Relaxed structures: Pt2CuAl

In Pt2CuAl, every Pt atom was replaced by Ti or Mo. Each began in the structure of Pt2CuAl, and the atoms and the lattice relaxed within its symmetry.

Pt2CuAl (P4/mmm), relaxed in PBE (GPAW):
{"group": "P4/mmm", "cell": {"a": 4.001, "c": 3.539}, "sites": [["Al", "1a", 0, 0, 0], ["Cu", "1c", 0.5, 0.5, 0], ["Pt", "2e", 0, 0.5, 0.5]]}

Ti2CuAl (P4/mmm), spin-polarized, relaxed in PBE (GPAW):
{"group": "P4/mmm", "cell": {"a": 3.897, "c": 4.032}, "sites": [["Al", "1a", 0, 0, 0], ["Cu", "1c", 0.5, 0.5, 0], ["Ti", "2e", 0, 0.5, 0.5]]}

Ti2CuAl (P4/mmm), spin-polarized, relaxed in r2SCAN (VASP) (doubtful):
{"group": "P4/mmm", "cell": {"a": 3.885, "c": 4.029}, "sites": [["Al", "1a", 0, 0, 0], ["Cu", "1c", 0.5, 0.5, 0], ["Ti", "2e", 0, 0.5, 0.5]]}

Ti2CuAl (P4/mmm), held on the lattice of Pt2CuAl, relaxed in PBE (GPAW):
{"group": "P4/mmm", "cell": {"a": 4.001, "c": 3.539}, "sites": [["Al", "1a", 0, 0, 0], ["Cu", "1c", 0.5, 0.5, 0], ["Ti", "2e", 0, 0.5, 0.5]]}

Ti2CuAl (P4/mmm), held on the lattice of Pt2CuAl, relaxed in r2SCAN (VASP):
{"group": "P4/mmm", "cell": {"a": 3.975, "c": 3.485}, "sites": [["Al", "1a", 0, 0, 0], ["Cu", "1c", 0.5, 0.5, 0], ["Ti", "2e", 0, 0.5, 0.5]]}
